Relaxed structures: Ta2C

Films of Ta2C with (10-10) faces were cut to different thicknesses. Each has the bulk's composition, and bare surfaces. The in-plane lattice was held at the bulk's, and all atoms relaxed.

The (10-10) surface of Ta2C (P-3m1), 5.4 Å film, relaxed in PBE (GPAW):
6
Lattice="3.123 0 0 0 4.9638 0 0 0 17.5077" pbc="T T F"
Ta 0 1.306 6.756
C 1.561 0.029 7.331
Ta 0 3.722 8.187
Ta 1.561 1.242 9.321
C 0 4.934 10.177
Ta 1.561 3.658 10.752

The (10-10) surface of Ta2C (P-3m1), 8.1 Å film, relaxed in PBE (GPAW):
9
Lattice="3.123 0 0 0 4.9638 0 0 0 20.2123" pbc="T T F"
Ta 0 1.351 6.728
C 1.561 0.067 7.312
Ta 0 3.797 8.214
Ta 1.561 1.293 9.266
C 0 0 10.106
Ta 1.561 3.671 10.947
Ta 0 1.167 11.998
C 1.561 4.897 12.9
Ta 0 3.613 13.485

The (10-10) surface of Ta2C (P-3m1), 10.8 Å film, relaxed in PBE (GPAW):
12
Lattice="3.123 0 0 0 4.9638 0 0 0 22.917" pbc="T T F"
Ta 0 1.376 6.725
C 1.561 0.087 7.305
Ta 0 3.827 8.215
Ta 1.561 1.316 9.258
C 0 0.017 10.104
Ta 1.561 3.712 10.966
Ta 0 1.252 11.951
C 1.561 4.947 12.812
Ta 0 3.648 13.659
Ta 1.561 1.136 14.702
C 0 4.877 15.612
Ta 1.561 3.588 16.192

The (10-10) surface of Ta2C (P-3m1), 13.5 Å film, relaxed in PBE (GPAW):
15
Lattice="3.123 0 0 0 4.9638 0 0 0 25.6216" pbc="T T F"
Ta 0 1.378 6.723
C 1.561 0.089 7.303
Ta 0 3.833 8.22
Ta 1.561 1.325 9.25
C 0 0.027 10.101
Ta 1.561 3.731 10.971
Ta 0 1.268 11.933
C 1.561 0 12.811
Ta 0 3.696 13.688
Ta 1.561 1.233 14.65
C 0 4.937 15.521
Ta 1.561 3.638 16.372
Ta 0 1.131 17.402
C 1.561 4.875 18.318
Ta 0 3.586 18.898
